Relaxed structures: Cd3HgZn2Te6

One point defect at a time was put into Cd3HgZn2Te6: Te vacancy (site 2 of 6); Te vacancy (site 6 of 6). The perfect cell has 36 atoms. Its lattice was held, and the atoms relaxed.

Cd3HgZn2Te6 (P1), relaxed in HSE06:
36
Lattice="-2.0825 4.5394 8.8427 -9.8966 6.8091 -0.0011 -9.8966 -6.8091 -0.0011" pbc="T T T"
Te -8.397 -4.539 0.272
Te -8.397 0 0.272
Te -8.397 4.54 0.272
Hg -6.769 -2.269 0.693
Hg -16.666 0 0.692
Hg -6.769 2.27 0.693
Te -12.043 -2.269 1.858
Te -2.146 0.001 1.859
Te -12.043 2.27 1.858
Cd -10.417 -4.539 2.267
Cd -10.417 0.001 2.267
Cd -10.417 4.54 2.267
Te -15.782 0.001 3.397
Te -5.886 2.27 3.398
Te -15.782 4.54 3.397
Cd -14.132 -2.269 3.761
Cd -4.235 0.001 3.762
Cd -14.132 2.27 3.761
Te -9.321 0 4.89
Te -19.218 2.269 4.889
Te -9.321 4.539 4.89
Zn -7.878 2.269 5.183
Zn -17.774 4.539 5.182
Zn -7.878 6.809 5.183
Te -12.809 -2.271 6.271
Te -12.809 2.269 6.271
Te -12.809 6.808 6.271
Zn -11.379 -0.001 6.604
Zn -11.379 4.539 6.604
Zn -11.379 9.078 6.604
Te -6.773 2.269 7.61
Te -16.67 4.539 7.609
Te -6.773 6.809 7.61
Cd -15.033 2.269 8.027
Cd -5.137 4.539 8.028
Cd -15.033 6.809 8.027

Cd3HgZn2Te6 (P1), relaxed in PBEsol:
36
Lattice="-2.0598 4.4893 8.745 -9.7764 6.7339 0.0018 -9.7764 -6.7339 0.0018" pbc="T T T"
Te -8.307 -4.489 0.268
Te -8.307 0 0.268
Te -8.307 4.49 0.268
Hg -6.682 -2.244 0.686
Hg -16.459 0.001 0.687
Hg -6.682 2.245 0.686
Te -11.907 -2.243 1.842
Te -2.131 0.001 1.84
Te -11.907 2.246 1.842
Cd -10.296 -4.488 2.25
Cd -10.296 0.001 2.25
Cd -10.296 4.491 2.25
Te -15.6 0.001 3.373
Te -5.824 2.246 3.371
Te -15.6 4.49 3.373
Cd -13.968 -2.244 3.732
Cd -4.192 0.001 3.73
Cd -13.968 2.246 3.732
Te -9.206 0 4.843
Te -18.982 2.244 4.845
Te -9.206 4.489 4.843
Zn -7.791 2.244 5.128
Zn -17.567 4.489 5.13
Zn -7.791 6.734 5.128
Te -12.638 -2.246 6.203
Te -12.638 2.243 6.203
Te -12.638 6.732 6.203
Zn -11.239 -0.001 6.531
Zn -11.239 4.488 6.531
Zn -11.239 8.977 6.531
Te -6.685 2.244 7.517
Te -16.462 4.488 7.518
Te -6.685 6.733 7.517
Cd -14.842 2.244 7.933
Cd -5.066 4.488 7.931
Cd -14.842 6.733 7.933

Cd3HgZn2Te6 (P1), relaxed in r2SCAN+rVV10:
36
Lattice="-2.0673 4.498 8.7782 -9.8171 6.7469 0.0006 -9.8171 -6.7469 0.0006" pbc="T T T"
Te -8.342 -4.498 0.267
Te -8.342 0 0.267
Te -8.342 4.498 0.267
Hg -6.7 -2.249 0.682
Hg -16.518 0 0.683
Hg -6.7 2.249 0.682
Te -11.963 -2.248 1.848
Te -2.146 0.001 1.847
Te -11.963 2.25 1.848
Cd -10.336 -4.497 2.261
Cd -10.336 0.001 2.261
Cd -10.336 4.499 2.261
Te -15.676 0.001 3.386
Te -5.859 2.25 3.385
Te -15.676 4.499 3.386
Cd -14.032 -2.248 3.748
Cd -4.215 0.001 3.747
Cd -14.032 2.25 3.748
Te -9.245 0 4.866
Te -19.062 2.249 4.867
Te -9.245 4.498 4.866
Zn -7.829 2.249 5.148
Zn -17.646 4.498 5.149
Zn -7.829 6.747 5.148
Te -12.683 -2.25 6.222
Te -12.683 2.248 6.222
Te -12.683 6.746 6.222
Zn -11.281 -0.001 6.559
Zn -11.281 4.497 6.559
Zn -11.281 8.995 6.559
Te -6.71 2.248 7.537
Te -16.527 4.497 7.538
Te -6.71 6.746 7.537
Cd -14.895 2.248 7.958
Cd -5.078 4.497 7.958
Cd -14.895 6.746 7.958

A neutral Te vacancy (site 2 of 6) in Cd3HgZn2Te6 (P1), 36-atom cell, relaxed in HSE06:
35
Lattice="-2.0825 4.5394 8.8427 -9.8966 6.8091 -0.0011 -9.8966 -6.8091 -0.0011" pbc="T T T"
Te -8.414 -0.006 0.207
Te -8.251 4.831 0.233
Te -8.242 -4.831 0.266
Hg -6.96 -2.41 0.542
Hg -6.987 2.406 0.55
Te -12.008 -2.274 1.701
Te -12.004 2.266 1.705
Te -2.195 0.008 1.798
Cd -10.372 4.57 2.027
Cd -10.36 -4.566 2.063
Cd -10.405 -0.005 2.246
Hg -15.561 -0.029 2.462
Te -5.964 2.286 3.289
Te -15.862 4.522 3.319
Cd -13.922 -2.569 3.686
Cd -4.298 -0.002 3.696
Cd -13.886 2.613 3.705
Te -19.306 2.31 4.804
Te -9.412 4.511 4.781
Te -9.314 -0.01 4.855
Zn -7.884 2.277 5.169
Zn -17.725 4.52 5.267
Zn -8.382 6.816 5.508
Te -12.851 -2.241 6.238
Te -12.846 6.83 6.211
Te -12.827 2.224 6.256
Zn -11.456 4.54 6.558
Zn -11.303 -0.024 6.672
Zn -11.4 9.1 6.672
Te -6.815 2.25 7.579
Te -6.805 6.821 7.563
Te -16.889 4.548 7.743
Cd -15.16 2.402 7.874
Cd -15.141 6.7 7.869
Cd -5.206 4.513 7.976

A neutral Te vacancy (site 2 of 6) in Cd3HgZn2Te6 (P1), 36-atom cell, relaxed in PBEsol:
35
Lattice="-2.0598 4.4893 8.745 -9.7764 6.7339 0.0018 -9.7764 -6.7339 0.0018" pbc="T T T"
Te -8.327 -0.015 0.193
Te -8.13 4.836 0.232
Te -8.105 -4.837 0.283
Hg -6.917 2.386 0.536
Hg -6.878 -2.391 0.584
Te -11.854 -2.258 1.679
Te -11.855 2.249 1.687
Te -2.185 0.009 1.786
Cd -10.225 -4.53 2.047
Cd -10.24 4.535 2.01
Cd -10.281 -0.003 2.228
Hg -15.154 0.01 2.291
Te -5.91 2.279 3.254
Te -15.679 4.458 3.33
Cd -13.823 -2.43 3.612
Cd -13.797 2.444 3.638
Cd -4.26 0.009 3.676
Te -9.301 4.456 4.731
Te -9.203 -0.009 4.82
Te -19.082 2.289 4.767
Zn -7.795 2.254 5.121
Zn -17.543 4.469 5.232
Zn -8.291 6.739 5.466
Te -12.695 -2.205 6.148
Te -12.669 2.179 6.175
Te -12.683 6.76 6.16
Zn -11.329 4.479 6.468
Zn -11.17 -0.032 6.624
Zn -11.27 9.013 6.604
Te -6.74 2.221 7.507
Te -6.714 6.749 7.486
Te -16.724 4.494 7.712
Cd -14.965 2.383 7.787
Cd -14.96 6.621 7.789
Cd -5.132 4.459 7.88

A neutral Te vacancy (site 2 of 6) in Cd3HgZn2Te6 (P1), 36-atom cell, relaxed in r2SCAN:
35
Lattice="-2.0791 4.5269 8.8309 -9.8779 6.7904 -0.0006 -9.8779 -6.7904 -0.0006" pbc="T T T"
Te -8.412 -0.013 0.192
Te -8.24 4.842 0.225
Te -8.23 -4.842 0.269
Hg -6.951 -2.415 0.534
Hg -6.992 2.404 0.508
Te -11.996 -2.263 1.697
Te -11.993 2.257 1.703
Te -2.208 0.01 1.802
Cd -10.359 4.558 2.023
Cd -10.348 -4.551 2.066
Cd -10.384 -0.003 2.254
Hg -15.457 0.002 2.558
Te -5.974 2.288 3.278
Te -15.848 4.5 3.336
Cd -13.928 -2.532 3.676
Cd -4.306 0.002 3.707
Cd -13.897 2.554 3.698
Te -19.263 2.303 4.804
Te -9.386 4.5 4.773
Te -9.29 -0.01 4.862
Zn -7.868 2.272 5.162
Zn -17.696 4.507 5.277
Zn -8.366 6.797 5.497
Te -12.811 -2.232 6.218
Te -12.782 2.211 6.242
Te -12.803 6.814 6.206
Zn -11.426 4.526 6.533
Zn -11.273 -0.029 6.67
Zn -11.37 9.079 6.659
Te -6.776 6.804 7.523
Te -6.795 2.243 7.557
Te -16.872 4.533 7.748
Cd -15.119 2.407 7.848
Cd -15.106 6.672 7.847
Cd -5.18 4.5 7.959

A neutral Te vacancy (site 2 of 6) in Cd3HgZn2Te6 (P1), 36-atom cell, relaxed in r2SCAN+rVV10:
35
Lattice="-2.0673 4.498 8.7782 -9.8171 6.7469 0.0006 -9.8171 -6.7469 0.0006" pbc="T T T"
Te -8.352 -0.016 0.187
Te -8.168 4.83 0.235
Te -8.154 -4.832 0.295
Hg -6.929 2.389 0.486
Hg -6.895 -2.4 0.554
Te -11.931 -2.243 1.69
Te -11.928 2.236 1.695
Te -2.194 0.007 1.8
Cd -10.294 4.52 2.007
Cd -10.288 -4.516 2.055
Cd -10.312 -0.003 2.241
Hg -15.448 0.007 2.501
Te -5.939 2.282 3.249
Te -15.749 4.466 3.337
Cd -13.891 -2.446 3.643
Cd -4.282 0.009 3.695
Cd -13.851 2.469 3.674
Te -9.323 4.467 4.735
Te -9.231 -0.01 4.839
Te -19.142 2.292 4.774
Zn -7.819 2.258 5.13
Zn -17.598 4.478 5.259
Zn -8.287 6.752 5.435
Te -12.73 -2.211 6.171
Te -12.697 2.185 6.204
Te -12.716 6.774 6.179
Zn -11.352 4.492 6.486
Zn -11.293 9.03 6.622
Zn -11.195 -0.038 6.65
Te -6.751 2.228 7.517
Te -6.717 6.763 7.465
Te -16.794 4.503 7.734
Cd -15.017 2.405 7.801
Cd -15.014 6.62 7.801
Cd -5.135 4.467 7.915

A neutral Te vacancy (site 6 of 6) in Cd3HgZn2Te6 (P1), 36-atom cell, relaxed in HSE06:
35
Lattice="-2.0825 4.5394 8.8427 -9.8966 6.8091 -0.0011 -9.8966 -6.8091 -0.0011" pbc="T T T"
Te -8.239 -0.216 0.28
Te -8.374 4.549 0.279
Hg -6.84 2.142 0.711
Hg -16.272 -0.415 0.796
Hg -8.035 -3.56 0.898
Te -2.072 0.101 1.819
Te -11.995 -2.157 1.855
Te -11.995 2.346 1.854
Cd -10.28 0.123 2.15
Cd -10.396 4.62 2.307
Cd -10.43 -4.43 2.354
Te -15.826 4.62 3.247
Te -5.856 2.305 3.403
Te -15.699 0.087 3.464
Cd -4.216 -0.008 3.735
Cd -14.118 2.486 3.736
Cd -14.097 -2.261 3.764
Te -9.238 0.054 4.847
Te -19.138 2.329 4.914
Te -9.285 4.583 4.907
Zn -17.635 4.585 5.149
Zn -7.862 6.823 5.207
Zn -7.755 2.347 5.297
Zn -11.554 0.05 6.023
Te -12.82 -2.239 6.315
Te -12.781 2.353 6.266
Te -12.776 6.873 6.264
Zn -11.32 9.119 6.582
Zn -11.285 4.659 6.711
Te -16.563 4.636 7.602
Te -6.775 6.851 7.636
Te -6.977 2.283 7.793
Cd -15.01 2.277 8.023
Cd -5.268 4.48 8.029
Cd -15.01 7.044 8.014

A neutral Te vacancy (site 6 of 6) in Cd3HgZn2Te6 (P1), 36-atom cell, relaxed in PBEsol:
35
Lattice="-2.0598 4.4893 8.745 -9.7764 6.7339 0.0018 -9.7764 -6.7339 0.0018" pbc="T T T"
Te -8.122 -0.244 0.29
Te -8.288 4.49 0.262
Hg -6.744 2.133 0.722
Hg -16.088 -0.384 0.791
Hg -7.866 -3.401 0.9
Te -11.845 -2.149 1.842
Te -2.025 0.131 1.795
Te -11.859 2.314 1.832
Cd -10.163 0.112 2.136
Cd -10.177 -4.364 2.226
Cd -10.281 4.57 2.279
Te -15.649 4.576 3.172
Te -15.514 0.088 3.448
Te -5.803 2.271 3.405
Cd -13.926 -2.239 3.732
Cd -4.147 -0.002 3.686
Cd -13.954 2.459 3.706
Te -9.13 0.044 4.806
Te -18.904 2.299 4.843
Te -9.18 4.525 4.861
Zn -17.429 4.524 5.08
Zn -7.779 6.747 5.153
Zn -7.693 2.312 5.267
Zn -11.424 0.037 5.981
Te -12.626 2.331 6.207
Te -12.618 6.785 6.201
Te -12.677 -2.233 6.266
Zn -11.184 9.013 6.487
Zn -11.151 4.591 6.647
Te -16.363 4.592 7.494
Te -6.694 6.763 7.549
Te -6.969 2.239 7.763
Cd -14.838 2.257 7.946
Cd -14.841 6.975 7.92
Cd -5.224 4.4 7.959

A neutral Te vacancy (site 6 of 6) in Cd3HgZn2Te6 (P1), 36-atom cell, relaxed in r2SCAN:
35
Lattice="-2.0791 4.5269 8.8309 -9.8779 6.7904 -0.0006 -9.8779 -6.7904 -0.0006" pbc="T T T"
Te -8.214 -0.248 0.281
Te -8.366 4.553 0.271
Hg -6.849 2.132 0.718
Hg -8.022 -3.749 0.82
Hg -16.249 -0.366 0.79
Te -2.085 0.1 1.814
Te -11.969 -2.144 1.851
Te -11.98 2.337 1.853
Cd -10.245 0.133 2.153
Cd -10.378 4.608 2.309
Cd -10.426 -4.422 2.369
Te -15.819 4.606 3.219
Te -5.855 2.306 3.419
Te -15.678 0.1 3.474
Cd -4.223 -0.015 3.739
Cd -14.069 -2.245 3.766
Cd -14.094 2.496 3.751
Te -9.217 0.061 4.856
Te -19.092 2.331 4.911
Te -9.264 4.575 4.91
Zn -17.598 4.584 5.132
Zn -7.848 6.808 5.206
Zn -7.744 2.349 5.301
Zn -11.522 0.055 6.027
Te -12.779 -2.226 6.315
Te -12.737 2.352 6.27
Te -12.729 6.856 6.253
Zn -11.289 9.1 6.57
Zn -11.248 4.651 6.715
Te -16.529 4.64 7.569
Te -6.767 6.839 7.62
Te -6.98 2.276 7.791
Cd -14.983 2.281 8.008
Cd -5.262 4.467 8.005
Cd -14.965 7.043 7.992

A neutral Te vacancy (site 6 of 6) in Cd3HgZn2Te6 (P1), 36-atom cell, relaxed in r2SCAN+rVV10:
35
Lattice="-2.0673 4.498 8.7782 -9.8171 6.7469 0.0006 -9.8171 -6.7469 0.0006" pbc="T T T"
Te -8.148 -0.269 0.296
Te -8.312 4.524 0.262
Hg -7.898 -3.735 0.724
Hg -6.803 2.119 0.73
Hg -16.175 -0.317 0.782
Te -11.882 -2.139 1.847
Te -2.06 0.112 1.803
Te -11.912 2.317 1.845
Cd -10.178 0.132 2.15
Cd -10.28 -4.391 2.28
Cd -10.314 4.576 2.29
Te -15.736 4.579 3.161
Te -5.828 2.292 3.421
Te -15.581 0.103 3.459
Cd -13.975 -2.231 3.748
Cd -4.196 -0.018 3.708
Cd -14.012 2.489 3.738
Te -9.169 0.057 4.844
Te -18.974 2.317 4.861
Te -9.214 4.544 4.885
Zn -17.491 4.553 5.089
Zn -7.806 6.766 5.176
Zn -7.716 2.329 5.291
Zn -11.454 0.051 6.04
Te -12.665 2.344 6.246
Te -12.653 6.807 6.215
Te -12.716 -2.219 6.299
Zn -11.222 9.042 6.517
Zn -11.181 4.616 6.693
Te -16.434 4.621 7.518
Te -6.732 6.794 7.582
Te -6.987 2.244 7.786
Cd -14.877 7.006 7.944
Cd -14.903 2.275 7.974
Cd -5.254 4.422 7.977
